Relaxed structures: GaP

The outermost plane of P on both faces of a (110) film of GaP was replaced by N, As or Sb. The film has 10 atoms in its cell. They relaxed, at the in-plane lattice that an earlier step gave it.

A (110) film of GaP, about 10 Å thick, relaxed in PBEsol:
10
Lattice="5.4385 0 0 0 3.8456 0 0 0 20.6869" pbc="T T F"
P 4.135 0 6.294
Ga 3.003 1.923 6.921
Ga 5.311 0 8.355
P 1.236 1.923 8.424
P 4 0 10.343
Ga 2.62 1.923 10.343
Ga 5.311 0 12.332
P 1.236 1.923 12.263
Ga 3.003 1.923 13.766
P 4.135 0 14.393

A (110) film of GaP, about 10 Å thick, with N for the outermost P, relaxed in PBEsol:
10
Lattice="5.4385 0 0 0 3.8456 0 0 0 21.0981" pbc="T T F"
N 3.902 0 7.18
Ga 3.234 1.923 7.276
Ga 5.294 0 8.504
P 1.245 1.923 8.56
P 4.034 0 10.549
Ga 2.606 1.923 10.549
P 1.245 1.923 12.538
Ga 5.294 0 12.594
Ga 3.234 1.923 13.822
N 3.902 0 13.918

A (110) film of GaP, about 10 Å thick, with As for the outermost P, relaxed in PBEsol:
10
Lattice="5.4385 0 0 0 3.8456 0 0 0 21.0981" pbc="T T F"
As 4.175 0 6.363
Ga 2.958 1.923 7.091
Ga 5.312 0 8.564
P 1.238 1.923 8.64
P 4 0 10.549
Ga 2.628 1.923 10.549
Ga 5.312 0 12.534
P 1.238 1.923 12.458
Ga 2.958 1.923 14.007
As 4.175 0 14.735

A (110) film of GaP, about 10 Å thick, with Sb for the outermost P, relaxed in PBEsol:
10
Lattice="5.4385 0 0 0 3.8456 0 0 0 21.0981" pbc="T T F"
Sb 4.244 0 6.111
Ga 2.868 1.923 7.04
Ga 5.314 0 8.564
P 1.242 1.923 8.665
P 4.007 0 10.549
Ga 2.649 1.923 10.549
P 1.242 1.923 12.433
Ga 5.314 0 12.534
Ga 2.868 1.923 14.058
Sb 4.244 0 14.987
